Relaxed structures: ZrGe

Films of ZrGe with (001) faces were cut to different thicknesses. Each has the bulk's composition, and bare surfaces. The in-plane lattice was held at the bulk's, and all atoms relaxed.

The (001) surface of ZrGe (Pnma), 5.4 Å film, relaxed in r2SCAN:
8
Lattice="7.102 0 0 0 3.9137 0 0 0 16.9573" pbc="T T F"
Ge 3.896 0.978 6.555
Zr 5.733 2.935 6.79
Ge 0.431 0.978 7.32
Zr 2.331 2.935 7.682
Zr 4.772 0.978 9.276
Ge 6.671 2.935 9.637
Zr 1.369 0.978 10.167
Ge 3.206 2.935 10.402

The (001) surface of ZrGe (Pnma), 5.4 Å film, relaxed in PBEsol:
8
Lattice="7.0246 0 0 0 3.8897 0 0 0 16.9573" pbc="T T F"
Ge 3.792 0.972 6.549
Zr 5.613 2.917 6.78
Ge 0.367 0.972 7.408
Zr 2.288 2.917 7.734
Zr 4.736 0.972 9.223
Ge 6.657 2.917 9.55
Zr 1.412 0.972 10.178
Ge 3.232 2.917 10.409

The (001) surface of ZrGe (Pnma), 8.1 Å film, relaxed in r2SCAN:
12
Lattice="7.102 0 0 0 3.9137 0 0 0 19.6409" pbc="T T F"
Ge 3.858 0.978 6.604
Zr 5.678 2.935 6.66
Ge 0.382 0.978 7.367
Zr 2.328 2.935 7.778
Zr 4.88 0.978 9.269
Ge 6.812 2.935 9.281
Zr 1.329 0.978 10.372
Ge 3.261 2.935 10.36
Zr 5.879 2.935 11.863
Ge 3.933 0.978 12.274
Ge 0.307 0.978 13.037
Zr 2.127 2.935 12.981

The (001) surface of ZrGe (Pnma), 8.1 Å film, relaxed in PBEsol:
12
Lattice="7.0246 0 0 0 3.8897 0 0 0 19.6409" pbc="T T F"
Ge 3.799 0.972 6.621
Zr 5.61 2.917 6.683
Ge 0.38 0.972 7.395
Zr 2.312 2.917 7.813
Zr 4.826 0.972 9.264
Ge 6.749 2.917 9.268
Zr 1.314 0.972 10.377
Ge 3.237 2.917 10.373
Zr 5.824 2.917 11.828
Ge 3.892 0.972 12.246
Ge 0.286 0.972 13.02
Zr 2.098 2.917 12.958

The (001) surface of ZrGe (Pnma), 10.7 Å film, relaxed in r2SCAN:
16
Lattice="7.102 0 0 0 3.9137 0 0 0 22.3245" pbc="T T F"
Ge 3.819 0.978 6.546
Zr 5.646 2.935 6.65
Ge 0.362 0.978 7.368
Zr 2.313 2.935 7.773
Zr 4.853 0.978 9.193
Ge 6.772 2.935 9.314
Ge 3.229 2.935 10.344
Zr 1.273 0.978 10.383
Zr 5.829 2.935 11.941
Ge 3.873 0.978 11.981
Ge 0.331 0.978 13.011
Zr 2.249 2.935 13.131
Zr 4.789 0.978 14.551
Ge 6.74 2.935 14.956
Zr 1.456 0.978 15.674
Ge 3.283 2.935 15.778

The (001) surface of ZrGe (Pnma), 10.7 Å film, relaxed in PBEsol:
16
Lattice="7.0246 0 0 0 3.8897 0 0 0 22.3245" pbc="T T F"
Ge 3.752 0.972 6.576
Zr 5.571 2.917 6.689
Ge 0.353 0.972 7.408
Zr 2.287 2.917 7.815
Zr 4.792 0.972 9.204
Ge 6.701 2.917 9.315
Zr 1.254 0.972 10.398
Ge 3.196 2.917 10.356
Zr 5.77 2.917 11.926
Ge 3.829 0.972 11.969
Ge 0.324 0.972 13.009
Zr 2.233 2.917 13.12
Zr 4.738 0.972 14.509
Ge 6.672 2.917 14.916
Zr 1.454 0.972 15.636
Ge 3.272 2.917 15.748

The (001) surface of ZrGe (Pnma), 13.4 Å film, relaxed in r2SCAN:
20
Lattice="7.102 0 0 0 3.9137 0 0 0 25.0081" pbc="T T F"
Ge 3.838 0.978 6.537
Zr 5.668 2.935 6.633
Ge 0.385 0.978 7.362
Zr 2.339 2.935 7.765
Zr 4.865 0.978 9.188
Ge 6.794 2.935 9.27
Ge 3.241 2.935 10.345
Zr 1.276 0.978 10.385
Zr 5.839 2.935 11.867
Ge 3.897 0.978 12.021
Ge 0.346 0.978 12.987
Zr 2.288 2.935 13.142
Zr 4.827 0.978 14.623
Ge 6.792 2.935 14.663
Ge 3.243 2.935 15.738
Zr 1.314 0.978 15.82
Zr 5.89 2.935 17.243
Ge 3.936 0.978 17.646
Zr 2.117 2.935 18.375
Ge 0.287 0.978 18.471

The (001) surface of ZrGe (Pnma), 13.4 Å film, relaxed in PBEsol:
20
Lattice="7.0246 0 0 0 3.8897 0 0 0 25.0081" pbc="T T F"
Ge 3.776 0.972 6.576
Zr 5.598 2.917 6.683
Ge 0.381 0.972 7.409
Zr 2.317 2.917 7.818
Zr 4.81 0.972 9.21
Ge 6.727 2.917 9.286
Zr 1.263 0.972 10.407
Ge 3.213 2.917 10.371
Zr 5.784 2.917 11.868
Ge 3.857 0.972 12.021
Ge 0.345 0.972 12.987
Zr 2.272 2.917 13.14
Zr 4.775 0.972 14.601
Ge 6.725 2.917 14.637
Ge 3.215 2.917 15.723
Zr 1.297 0.972 15.798
Zr 5.829 2.917 17.19
Ge 3.893 0.972 17.599
Zr 2.085 2.917 18.325
Ge 0.264 0.972 18.432
